Orthorhombic Sr2NiAgSi6 from first principles

Sr2NiAgSi6 was built from SrPdSi3 (I4mm) by replacing Pd by Ag, then replacing 50% of the Ag by Ni in an ordered pattern.

The geometry is from r2SCAN (our DFT code, 500 eV cutoff) under symmetry constraints. Values from the hybrid HSE06 (our DFT code), PBEsol (our DFT code) and the machine-learned potential MACE-MPA-0 follow a separate relaxation.

Computing times, on virtual CPUs of a shared AMD EPYC server
Method | k-points | One run
r2SCAN (our DFT code) | 9×9×8 | 4 min on 1 CPU
PBEsol (our DFT code) | 9×9×8 | 2.7 min on 1 CPU
rSCAN (VASP) | 9×9×8 | not given
HISS (our DFT code) | 9×9×8 | 78 s on 16 CPUs
HSE06 (our DFT code) | 9×9×8 | 2.1 min on 16 CPUs
MACE-MPA-0 | n/a | under 1 s on 1 CPU
One run is the wall time to compute the 10-atom cell from scratch, at fixed geometry with those k-points, plus any analysis of its bands, orbitals and charges, which differs between methods.

The properties listed below are for a state with no moment on Ni. HSE06 tends to make a metal's bands too wide and its moments too large, so a GGA is often nearer to measurement. The density of states is a broadened average over interpolated bands, and can be 20% or more from the value at the Fermi level itself.

Orthorhombic, Amm2 (No. 38), with a = 6.116 Å, b = 6.077 Å, c = 9.918 Å
Si 2a (0, 0, 0.617), 2b (1/2, 0, 0.099), 8f (0.270, 0.268, 0.243)
Sr 2a (0, 0, 0.003), 2b (1/2, 0, 0.490)
Ni 2b (1/2, 0, 0.857)
Ag 2a (0, 0, 0.359)

At 0 K, r2SCAN finds no imaginary vibration at the zone centre. Its r2SCAN energy of mixing from SrAgSi3 and SrNiSi3 in the I4mm structure is −12 meV/atom.

Property | r2SCAN | HSE06 | PBEsol | MACE-MPA-0
Formation energy (eV/atom) | −0.330 | −0.297 | −0.416 | −0.338
Volume per atom (Å³) | 18.43 | 18.36 | 17.97 | 18.61
Bulk modulus (GPa) | n/a | 83 | 88 | 78
Density of states within 0.4 eV of E_F (states/eV per atom) | 0.30 | 0.26 | 0.31 | n/a
Shear modulus (GPa) | n/a | 47 | 49 | 36
Debye temperature from elasticity (K) | n/a | 401 | 408 | 352

It has no band gap in r2SCAN. It has none in HISS or HSE06 either.